Trigonal In3Ga3Sb5P from first principles

This crystal was built from InGaSb2 (P3m1; itself made from InN by substitution) by replacing 16.7% of the Sb by P in an ordered pattern.

Method
The geometry is from PBEsol (VASP, 450 eV cutoff) under symmetry constraints. Values from the machine-learned potential PET-OMat-S+D3(BJ) follow a separate relaxation.

Computing times, on virtual CPUs of a shared server
Method | k-points | One run
PBEsol (VASP) | 4×4×4 | 4.2 min on 1 CPU
PET-OMat-S+D3(BJ) | n/a | under 1 s on 1 CPU
One run is the wall time to compute the 12-atom cell from scratch, at fixed geometry with those k-points, plus any analysis of its bands, orbitals and charges, which differs between methods.

The formation energy's elemental references include orthorhombic P.

Structure
The crystal is trigonal (P31m). Its primitive cell in fractional coordinates:
a, b, c = 7.211, 7.576, 7.576 Å; α, β, γ = 60°, 90°, 90°
Ga 0.467 0 0
Ga 0.503 0.3333 0.3333
Ga 0.503 0.6667 0.6667
In 0.0022 0.3092 0.6908
In 0.0022 0.6908 0
In 0.0022 0 0.3092
P 0.1366 0 0
Sb 0.1358 0.3333 0.3333
Sb 0.1358 0.6667 0.6667
Sb 0.6108 0.3256 0.6744
Sb 0.6108 0.6744 0
Sb 0.6108 0 0.3256

In has 1 P at 2.54 and 3 Sb at 2.79 to 2.83 Å.

Stability
At 0 K, PET-OMat-S+D3(BJ) finds no imaginary vibration at the zone centre. Its PBEsol energy of mixing from InGaSb2 and InGaP2 in the P3m1 structure is −3 meV/atom.

Properties
Formation energy (eV/atom): PBEsol gives −0.101, PET-OMat-S+D3(BJ) gives −0.077
Volume per atom (Å³): PBEsol gives 29.87, PET-OMat-S+D3(BJ) gives 30.16
Bulk modulus (GPa): PET-OMat-S+D3(BJ) gives 47

It has no band gap in PBEsol. Local-orbital revPBE+D3(BJ) in the program CP2K has no result, as it failed a test of convergence.